Relaxed structures: CrRh4

In CrRh4, every Cr atom was replaced by Ti or W. Each began in the structure of CrRh4, and the atoms and the lattice relaxed within its symmetry.

CrRh4 (I4/mmm), relaxed in PBEsol (our DFT code):
{"group": "I4/mmm", "cell": {"a": 2.651, "c": 18.609}, "sites": [["Cr", "2a", 0, 0, 0], ["Rh", "4e", 0, 0, 0.2003], ["Rh", "4e", 0, 0, 0.4068]]}

CrRh4 (I4/mmm), relaxed in LDA (VASP):
{"group": "I4/mmm", "cell": {"a": 2.632, "c": 18.469}, "sites": [["Cr", "2a", 0, 0, 0], ["Rh", "4e", 0, 0, 0.2003], ["Rh", "4e", 0, 0, 0.407]]}

CrRh4 (I4/mmm), relaxed in MS-B86bl (VASP):
{"group": "I4/mmm", "cell": {"a": 2.659, "c": 18.679}, "sites": [["Cr", "2a", 0, 0, 0], ["Rh", "4e", 0, 0, 0.2003], ["Rh", "4e", 0, 0, 0.4067]]}

CrRh4 (I4/mmm), relaxed in LAK (VASP):
{"group": "I4/mmm", "cell": {"a": 2.708, "c": 19.086}, "sites": [["Cr", "2a", 0, 0, 0], ["Rh", "4e", 0, 0, 0.2003], ["Rh", "4e", 0, 0, 0.4084]]}

CrRh4 (I4/mmm), relaxed in HSE06 (our DFT code):
{"group": "I4/mmm", "cell": {"a": 2.646, "c": 18.655}, "sites": [["Cr", "2a", 0, 0, 0], ["Rh", "4e", 0, 0, 0.2005], ["Rh", "4e", 0, 0, 0.4073]]}

TiRh4 (I4/mmm), unstable to distortion according to a learned potential, relaxed in PBEsol (our DFT code):
{"group": "I4/mmm", "cell": {"a": 2.722, "c": 18.692}, "sites": [["Rh", "4e", 0, 0, 0.2016], ["Rh", "4e", 0, 0, 0.4012], ["Ti", "2a", 0, 0, 0]]}

TiRh4 (I4/mmm), unstable to distortion according to a learned potential, relaxed in LDA (VASP):
{"group": "I4/mmm", "cell": {"a": 2.697, "c": 18.627}, "sites": [["Rh", "4e", 0, 0, 0.2016], ["Rh", "4e", 0, 0, 0.4007], ["Ti", "2a", 0, 0, 0]]}

TiRh4 (I4/mmm), unstable to distortion according to a learned potential, relaxed in MS-B86bl (VASP):
{"group": "I4/mmm", "cell": {"a": 2.746, "c": 18.698}, "sites": [["Rh", "4e", 0, 0, 0.2018], ["Rh", "4e", 0, 0, 0.4016], ["Ti", "2a", 0, 0, 0]]}

TiRh4 (I4/mmm), unstable to distortion according to a learned potential, relaxed in LAK (VASP):
{"group": "I4/mmm", "cell": {"a": 2.82, "c": 18.827}, "sites": [["Rh", "4e", 0, 0, 0.2019], ["Rh", "4e", 0, 0, 0.4057], ["Ti", "2a", 0, 0, 0]]}

TiRh4 (I4/mmm), unstable to distortion according to a learned potential, relaxed in HSE06 (our DFT code):
{"group": "I4/mmm", "cell": {"a": 2.754, "c": 18.412}, "sites": [["Rh", "4e", 0, 0, 0.2018], ["Rh", "4e", 0, 0, 0.4047], ["Ti", "2a", 0, 0, 0]]}

WRh4 (I4/mmm), relaxed in PBEsol (our DFT code):
{"group": "I4/mmm", "cell": {"a": 2.707, "c": 19.032}, "sites": [["Rh", "4e", 0, 0, 0.2026], ["Rh", "4e", 0, 0, 0.4007], ["W", "2a", 0, 0, 0]]}

WRh4 (I4/mmm), relaxed in LDA (VASP):
{"group": "I4/mmm", "cell": {"a": 2.689, "c": 18.916}, "sites": [["Rh", "4e", 0, 0, 0.2026], ["Rh", "4e", 0, 0, 0.4004], ["W", "2a", 0, 0, 0]]}

WRh4 (I4/mmm), relaxed in MS-B86bl (VASP):
{"group": "I4/mmm", "cell": {"a": 2.716, "c": 19.106}, "sites": [["Rh", "4e", 0, 0, 0.2027], ["Rh", "4e", 0, 0, 0.4007], ["W", "2a", 0, 0, 0]]}

WRh4 (I4/mmm), relaxed in LAK (VASP):
{"group": "I4/mmm", "cell": {"a": 2.761, "c": 19.5}, "sites": [["Rh", "4e", 0, 0, 0.2025], ["Rh", "4e", 0, 0, 0.4033], ["W", "2a", 0, 0, 0]]}

WRh4 (I4/mmm), relaxed in HSE06 (our DFT code):
{"group": "I4/mmm", "cell": {"a": 2.704, "c": 19.091}, "sites": [["Rh", "4e", 0, 0, 0.2027], ["Rh", "4e", 0, 0, 0.4012], ["W", "2a", 0, 0, 0]]}

TiRh4 (I4/mmm), held on the lattice of CrRh4, relaxed in r2SCAN (our DFT code):
{"group": "I4/mmm", "cell": {"a": 2.663, "c": 18.725}, "sites": [["Rh", "4e", 0, 0, 0.2013], ["Rh", "4e", 0, 0, 0.4013], ["Ti", "2a", 0, 0, 0]]}

TiRh4 (I4/mmm), held on the lattice of CrRh4, relaxed in PBEsol (our DFT code):
{"group": "I4/mmm", "cell": {"a": 2.651, "c": 18.609}, "sites": [["Rh", "4e", 0, 0, 0.2013], ["Rh", "4e", 0, 0, 0.4006], ["Ti", "2a", 0, 0, 0]]}

TiRh4 (I4/mmm), held on the lattice of CrRh4, relaxed in LDA (VASP):
{"group": "I4/mmm", "cell": {"a": 2.632, "c": 18.469}, "sites": [["Rh", "4e", 0, 0, 0.2013], ["Rh", "4e", 0, 0, 0.4004], ["Ti", "2a", 0, 0, 0]]}

TiRh4 (I4/mmm), held on the lattice of CrRh4, relaxed in MS-B86bl (VASP):
{"group": "I4/mmm", "cell": {"a": 2.659, "c": 18.679}, "sites": [["Rh", "4e", 0, 0, 0.2014], ["Rh", "4e", 0, 0, 0.4004], ["Ti", "2a", 0, 0, 0]]}

TiRh4 (I4/mmm), held on the lattice of CrRh4, relaxed in LAK (VASP):
{"group": "I4/mmm", "cell": {"a": 2.709, "c": 19.088}, "sites": [["Rh", "4e", 0, 0, 0.2013], ["Rh", "4e", 0, 0, 0.4031], ["Ti", "2a", 0, 0, 0]]}

TiRh4 (I4/mmm), held on the lattice of CrRh4, relaxed in HSE06 (our DFT code):
{"group": "I4/mmm", "cell": {"a": 2.646, "c": 18.652}, "sites": [["Rh", "4e", 0, 0, 0.2014], ["Rh", "4e", 0, 0, 0.4027], ["Ti", "2a", 0, 0, 0]]}
